Crystal record: HfZrTa2S8 (P422)

HfZrTa2S8 was built from HfZrTi2O8 (P222; itself made from HfO2 by substitution) by replacing O by S, then replacing Ti by Ta.

Method
We optimised the atoms and lattice with plane-wave PBEsol in VASP, keeping the symmetry. For comparison we relaxed it with the machine-learned potential PET-MAD-S 1.6.

Computing times, on virtual CPUs of a shared server
Method | k-points | One run
PBEsol (VASP) | 5×5×5 | 2.9 min on 1 CPU
PET-MAD-S 1.6 | n/a | under 1 s on 1 CPU
One run is the wall time to compute the 12-atom cell from scratch, at fixed geometry with those k-points, plus any analysis of its bands, orbitals and charges, which differs between methods.

A machine-learned potential finds that this structure, once disturbed, distorts and gains at least 111 meV per atom. The density of states is a broadened average over interpolated bands, and can be 20% or more from the value at the Fermi level itself. The orbitals' densities at the program's own Fermi level add up to more than the PBEsol density of states. Two such values in three are over 10% too low, and some by half. The formation energy's elemental references include the S8 molecule. A review of the runs doubts the density of states, as the average over energy may be far from the value at the Fermi level itself, and can even change the other way.

Properties
Property | Method and value
Formation energy (eV/atom) | PBEsol gives −1.008, PET-MAD-S 1.6 gives −1.174
Volume per atom (Å³) | PBEsol gives 19.10, PET-MAD-S 1.6 gives 19.81
Density of states within 0.4 eV of E_F (states/eV per atom) | PBEsol gives 0.57

It has no band gap in PBEsol, and the states at the Fermi level are mainly Ta d.

Stability
At 0 K, PET-MAD-S 1.6 finds it unstable, with imaginary vibration at the zone centre (down to 68i cm⁻¹).

Structure
The crystal is tetragonal (P422). Its primitive cell in extended XYZ format, in Å:
12
Lattice="5.9564 0 0 0 6.2033 0 0 0 6.2033" pbc="T T T"
S 4.525 1.282 4.365
S 1.432 1.838 4.921
S 1.432 1.282 1.838
S 4.525 1.838 1.282
S 1.432 4.921 4.365
S 4.525 4.365 4.921
S 4.525 4.921 1.838
S 1.432 4.365 1.282
Ta 2.978 0 3.102
Ta 2.978 3.102 0
Zr 0 0 0
Hf 0 3.102 3.102